FeNiAs6 (C2/m)

The starting structure is that of FeNiP6 (C2/m), with P replaced by As.

VASP relaxed the atoms and the lattice in PBE, with PBE PAW potentials (Fe_pv, Ni_pv, As), a 520 eV cutoff, Gaussian smearing of 0.1 eV and 5×5×5 k-points along the computed cell's own vectors. The spins are collinear and spin–orbit coupling is left out, so no moment has an orbital part. An atom's moment is the part within a sphere round it, so the atoms' moments needn't add up to the cell's.

Computing times, on virtual CPUs of a shared Intel Xeon server
Method | k-points | Work | Runs | Total CPU time
PBE (VASP) | 5×5×5 | 1 cell of 16 atoms, relaxed | 4 | 2.5 h
A total includes any relaxation, mostly from another method's geometry, and further runs for band edges, spin states, other properties or references, whose cells and meshes can differ.

The PBE formation energy is against the pure elements, each relaxed by the same method, and has no fitted corrections. In a test on known compounds, such values lay typically 0.05 eV per atom from measured enthalpies, and over 0.18 in one case of ten. It doesn't show whether the crystal is stable against other compounds.

The crystal is monoclinic (C2/m). Its 16-atom cell in JSON:
{"lattice_angstrom": [[5.8686, -4.1552, -0.0002], [5.8686, 4.1552, -0.0002], [-5.864, 0.0, 5.8826]], "species": ["Fe", "Fe", "Ni", "Ni", "As", "As", "As", "As", "As", "As", "As", "As", "As", "As", "As", "As"], "fractional": [[0.5, 0.0, 0.0], [0.0, 0.5, 0.0], [0.0, 0.5, 0.5], [0.5, 0.0, 0.5], [0.6653, 0.6653, 0.818], [0.3347, 0.3347, 0.182], [0.6516, 0.6516, 0.5013], [0.3484, 0.3484, 0.4987], [0.1564, 0.853, 0.6624], [0.8436, 0.147, 0.3376], [0.853, 0.1564, 0.6624], [0.147, 0.8436, 0.3376], [0.8092, 0.4936, 0.1472], [0.1908, 0.5064, 0.8528], [0.5064, 0.1908, 0.8528], [0.4936, 0.8092, 0.1472]]}

Spin moments in μB, in the same order of atoms:
PBE: 0.00 0.00 0.00 0.00 0.00 0.00 0.00 0.00 0.00 0.00 0.00 0.00 0.00 0.00 0.00 0.00

Net spin moment of the 16-atom cell: PBE gives 0.00 μB
Formation energy: PBE gives −0.240 eV/atom
Volume: PBE gives 17.93 Å³ per atom

In PBE the state given has no atom with a moment of 0.1 μB or more, and a gap at the computed k-points. Its spins started with sizes of 3 μB on Fe and 1.5 μB on Ni. The crystal was first relaxed from a start with parallel spins, and two other patterns of signs were then tried at that geometry. Both ended with much the same moments as the first. An order that wasn't tried may lie lower. The relaxation kept the symmetry of the atoms and their starting spins. Any distortions of under 0.02 Å were then averaged out.